Relaxed structures: Ge2Si

One point defect at a time was put into Ge2Si: Si vacancy; Ge vacancy (next to 4 Si); Cu interstitial. The perfect cell has 30 atoms. Its lattice was held, and the atoms relaxed.

A neutral Si vacancy in Ge2Si (I-4m2), 30-atom cell, relaxed in PBE (GPAW):
29
Lattice="8.0105 -4.0053 0 -4.0053 -8.0105 0 6.0079 2.0026 -8.4805" pbc="T T T"
Ge 4.005 -4.005 -8.477
Ge 8.017 -7.843 -8.317
Ge 8.004 -4.173 -8.317
Si 4.057 -6.014 -7.066
Si 3.953 -1.997 -7.066
Si 8.003 -2.037 -7.087
Si 12.024 -1.968 -7.087
Ge 6.25 -6.024 -5.912
Ge 9.771 -5.992 -5.912
Ge 2.023 -6.001 -5.683
Ge 5.987 -2.009 -5.683
Ge 10.013 -2.003 -5.683
Ge 6.037 -7.96 -4.285
Ge 6.014 -4.084 -4.3
Ge 9.984 -4.055 -4.285
Ge 1.996 -3.927 -4.3
Ge 2.003 -8.011 -4.225
Ge -0.019 -8.03 -2.776
Ge 4.024 -7.991 -2.776
Ge 0.024 -4.025 -2.78
Ge 4.005 -4.005 -2.772
Ge 7.986 -3.986 -2.78
Si 3.975 -9.984 -1.351
Si 0.03 -6.037 -1.351
Si 0 -2.003 -1.403
Si 3.957 -6.018 -1.342
Si 4.053 -1.992 -1.342
Ge 6.01 -5.999 -0.002
Ge 2 -2.011 -0.002

A neutral Ge vacancy (next to 4 Si) in Ge2Si (I-4m2), 30-atom cell, relaxed in PBE (GPAW):
{"group": "I-4", "cell": {"a": 8.956, "c": 16.961}, "sites": [["Ge", "2b", 0, 0, 0.5], ["Ge", "4f", 0, 0.5, 0.5854], ["Ge", "8g", 0.0929, 0.2051, 0.4098], ["Ge", "8g", 0.098, 0.2069, 0.0895], ["Ge", "8g", 0.1041, 0.7013, 0.9999], ["Ge", "8g", 0.1069, 0.1984, 0.7493], ["Si", "4e", 0, 0, 0.1676], ["Si", "8g", 0.0887, 0.6743, 0.3191], ["Si", "8g", 0.0978, 0.7018, 0.6672]]}

A neutral Cu interstitial in Ge2Si (I-4m2), 30-atom cell, relaxed in PBE (GPAW):
{"group": "I-4", "cell": {"a": 8.956, "c": 16.961}, "sites": [["Cu", "2a", 0, 0, 0], ["Ge", "2b", 0, 0, 0.5], ["Ge", "2d", 0, 0.5, 0.75], ["Ge", "4e", 0, 0, 0.1654], ["Ge", "8g", 0.0966, 0.7019, 0.6649], ["Ge", "8g", 0.0995, 0.6997, 0.3361], ["Ge", "8g", 0.1003, 0.2015, 0.2501], ["Ge", "8g", 0.1016, 0.6974, 0.0001], ["Si", "4f", 0, 0.5, 0.083], ["Si", "8g", 0.1008, 0.1977, 0.5824], ["Si", "8g", 0.1009, 0.2031, 0.9168]]}
